Relaxed structures: Rb2CdZn2O4

In Rb2CdZn2O4, a fraction x of the Rb atoms was replaced by Cs. Every composition used one cell of 9 atoms with 2 of these sites, and the atoms and the lattice relaxed.

Rb2CdZn2O4 (C2/m), relaxed in LDA (CP2K):
{"group": "C2/m", "cell": {"a": 13.699, "b": 3.351, "c": 6.289, "beta": 107.36}, "sites": [["Cd", "2a", 0, 0, 0], ["O", "4i", 0.0357, 0.5, 0.7952], ["O", "4i", 0.2173, 0, 0.1662], ["Rb", "4i", 0.1258, 0, 0.5298], ["Zn", "4i", 0.1722, 0.5, 0.0016]]}

CsRbCdZn2O4 (Cm), relaxed in PBEsol (our DFT code):
{"group": "Cm", "cell": {"a": 13.995, "b": 3.416, "c": 6.478, "beta": 106.58}, "sites": [["Cd", "2a", 0.4966, 0.5, 0.9982], ["Cs", "2a", 0.1274, 0, 0.5287], ["O", "2a", 0.0375, 0.5, 0.8097], ["O", "2a", 0.217, 0, 0.1569], ["O", "2a", 0.2871, 0.5, 0.8423], ["O", "2a", 0.461, 0, 0.1987], ["Rb", "2a", 0.3729, 0.5, 0.464], ["Zn", "2a", 0.173, 0.5, 0.0011], ["Zn", "2a", 0.3275, 0, 0.0004]]}

CsRbCdZn2O4 (Cm), relaxed in LDA (CP2K):
{"group": "Cm", "cell": {"a": 13.889, "b": 3.397, "c": 6.391, "beta": 106.65}, "sites": [["Cd", "2a", 0.496, 0.5, 0.9975], ["Cs", "2a", 0.1274, 0, 0.5277], ["O", "2a", 0.0374, 0.5, 0.8089], ["O", "2a", 0.2179, 0, 0.1573], ["O", "2a", 0.2869, 0.5, 0.842], ["O", "2a", 0.461, 0, 0.2009], ["Rb", "2a", 0.3725, 0.5, 0.4639], ["Zn", "2a", 0.1732, 0.5, 0.0026], ["Zn", "2a", 0.3278, 0, 0.9992]]}

Cs2CdZn2O4 (C2/m), unstable to distortion according to a learned potential, relaxed in PBEsol (our DFT code):
{"group": "C2/m", "cell": {"a": 14.106, "b": 3.448, "c": 6.578, "beta": 106.25}, "sites": [["Cd", "2a", 0, 0, 0], ["Cs", "4i", 0.1289, 0, 0.5327], ["O", "4i", 0.0391, 0.5, 0.8109], ["O", "4i", 0.2138, 0, 0.1502], ["Zn", "4i", 0.1729, 0.5, 0.9991]]}

Cs2CdZn2O4 (C2/m), unstable to distortion according to a learned potential, relaxed in r2SCAN (our DFT code):
{"group": "C2/m", "cell": {"a": 14.133, "b": 3.476, "c": 6.663, "beta": 106.38}, "sites": [["Cd", "2a", 0, 0, 0], ["Cs", "4i", 0.1293, 0, 0.5304], ["O", "4i", 0.0388, 0.5, 0.8125], ["O", "4i", 0.212, 0, 0.144], ["Zn", "4i", 0.1729, 0.5, 0.9963]]}

Cs2CdZn2O4 (C2/m), unstable to distortion according to a learned potential, relaxed in LDA (CP2K):
{"group": "C2/m", "cell": {"a": 14.025, "b": 3.433, "c": 6.493, "beta": 106.41}, "sites": [["Cd", "2a", 0, 0, 0], ["Cs", "4i", 0.1291, 0, 0.532], ["O", "4i", 0.0388, 0.5, 0.8096], ["O", "4i", 0.2143, 0, 0.1495], ["Zn", "4i", 0.1727, 0.5, 0]]}
